Relaxed structures: CuS2

One point defect at a time was put into CuS2: Cu-on-S antisite; Cu vacancy; S-on-Cu antisite. The perfect cell has 24 atoms. Its lattice was held, and the atoms relaxed.

CuS2 (R-3m), relaxed in r2SCAN+D3(BJ):
{"group": "R-3m", "cell": {"a": 3.624, "c": 13.314}, "sites": [["Cu", "3a", 0, 0, 0], ["S", "6c", 0, 0, 0.4242]]}

A neutral Cu-on-S antisite in CuS2 (R-3m), 24-atom cell, relaxed in r2SCAN:
{"group": "R3m", "cell": {"a": 7.31, "c": 26.707}, "sites": [["Cu", "3a", 0, 0, 0.2922], ["Cu", "3a", 0, 0, 0.497], ["Cu", "3a", 0, 0, 0.9965], ["Cu", "9b", 0.1704, 0.3409, 0.8356], ["Cu", "9b", 0.1746, 0.3492, 0.3377], ["S", "3a", 0, 0, 0.2114], ["S", "3a", 0, 0, 0.7172], ["S", "3a", 0, 0, 0.7932], ["S", "9b", 0.004, 0.502, 0.2874], ["S", "9b", 0.006, 0.503, 0.2113], ["S", "9b", 0.1687, 0.3373, 0.1178], ["S", "9b", 0.1696, 0.3391, 0.041]]}

A neutral Cu-on-S antisite in CuS2 (R-3m), 24-atom cell, relaxed in PBEsol:
{"group": "R3m", "cell": {"a": 7.229, "c": 26.461}, "sites": [["Cu", "3a", 0, 0, 0.4973], ["Cu", "3a", 0, 0, 0.7924], ["Cu", "3a", 0, 0, 0.9966], ["Cu", "9b", 0.1702, 0.3405, 0.3357], ["Cu", "9b", 0.1751, 0.3503, 0.8375], ["S", "3a", 0, 0, 0.2165], ["S", "3a", 0, 0, 0.2937], ["S", "3a", 0, 0, 0.7113], ["S", "9b", 0.0035, 0.5017, 0.7879], ["S", "9b", 0.006, 0.503, 0.7106], ["S", "9b", 0.1679, 0.3358, 0.6186], ["S", "9b", 0.1695, 0.3389, 0.5405]]}

A neutral Cu-on-S antisite in CuS2 (R-3m), 24-atom cell, relaxed in r2SCAN+D3(BJ):
{"group": "R3m", "cell": {"a": 7.249, "c": 26.627}, "sites": [["Cu", "3a", 0, 0, 0.0033], ["Cu", "3a", 0, 0, 0.503], ["Cu", "3a", 0, 0, 0.7075], ["Cu", "9b", 0.0079, 0.5039, 0.4978], ["Cu", "9b", 0.0163, 0.5081, 0.9957], ["S", "3a", 0, 0, 0.2068], ["S", "3a", 0, 0, 0.2828], ["S", "3a", 0, 0, 0.7881], ["S", "9b", 0.0033, 0.5016, 0.2155], ["S", "9b", 0.0052, 0.5026, 0.2923], ["S", "9b", 0.1686, 0.3373, 0.046], ["S", "9b", 0.1696, 0.3392, 0.1221]]}

A neutral Cu vacancy in CuS2 (R-3m), 24-atom cell, relaxed in r2SCAN:
{"group": "R-3m", "cell": {"a": 7.31, "c": 26.707}, "sites": [["Cu", "3b", 0, 0, 0.5], ["Cu", "9d", 0, 0.5, 0.5], ["Cu", "9e", 0, 0.5, 0], ["S", "6c", 0, 0, 0.21], ["S", "6c", 0, 0, 0.286], ["S", "18h", 0.0016, 0.5008, 0.2882], ["S", "18h", 0.0078, 0.5039, 0.2133]]}

A neutral Cu vacancy in CuS2 (R-3m), 24-atom cell, relaxed in PBEsol:
{"group": "R-3m", "cell": {"a": 7.229, "c": 26.461}, "sites": [["Cu", "3b", 0, 0, 0.5], ["Cu", "9d", 0, 0.5, 0.5], ["Cu", "9e", 0, 0.5, 0], ["S", "6c", 0, 0, 0.21], ["S", "6c", 0, 0, 0.2872], ["S", "18h", 0.002, 0.501, 0.7112], ["S", "18h", 0.0063, 0.5031, 0.2126]]}

A neutral Cu vacancy in CuS2 (R-3m), 24-atom cell, relaxed in r2SCAN+D3(BJ):
{"group": "R-3m", "cell": {"a": 7.249, "c": 26.627}, "sites": [["Cu", "3b", 0, 0, 0.5], ["Cu", "9d", 0, 0.5, 0.5], ["Cu", "9e", 0, 0.5, 0], ["S", "6c", 0, 0, 0.2103], ["S", "6c", 0, 0, 0.2863], ["S", "18h", 0.0016, 0.5008, 0.7117], ["S", "18h", 0.0068, 0.5034, 0.2132]]}

A neutral S-on-Cu antisite in CuS2 (R-3m), 24-atom cell, relaxed in r2SCAN:
{"group": "R-3m", "cell": {"a": 7.31, "c": 26.707}, "sites": [["Cu", "3b", 0, 0, 0.5], ["Cu", "9d", 0, 0.5, 0.5], ["Cu", "9e", 0, 0.5, 0], ["S", "3a", 0, 0, 0], ["S", "6c", 0, 0, 0.2103], ["S", "6c", 0, 0, 0.2865], ["S", "18h", 0.0028, 0.5014, 0.212], ["S", "18h", 0.0204, 0.5102, 0.2871]]}

A neutral S-on-Cu antisite in CuS2 (R-3m), 24-atom cell, relaxed in PBEsol:
{"group": "R-3m", "cell": {"a": 7.229, "c": 26.461}, "sites": [["Cu", "3b", 0, 0, 0.5], ["Cu", "9d", 0, 0.5, 0.5], ["Cu", "9e", 0, 0.5, 0], ["S", "3a", 0, 0, 0], ["S", "6c", 0, 0, 0.2102], ["S", "6c", 0, 0, 0.2875], ["S", "18h", 0.0023, 0.5011, 0.2111], ["S", "18h", 0.0204, 0.5102, 0.2875]]}

A neutral S-on-Cu antisite in CuS2 (R-3m), 24-atom cell, relaxed in r2SCAN+D3(BJ):
{"group": "R-3m", "cell": {"a": 7.249, "c": 26.627}, "sites": [["Cu", "3b", 0, 0, 0.5], ["Cu", "9d", 0, 0.5, 0.5], ["Cu", "9e", 0, 0.5, 0], ["S", "3a", 0, 0, 0], ["S", "6c", 0, 0, 0.2105], ["S", "6c", 0, 0, 0.2867], ["S", "18h", 0.0022, 0.5011, 0.2119], ["S", "18h", 0.0196, 0.5098, 0.2871]]}
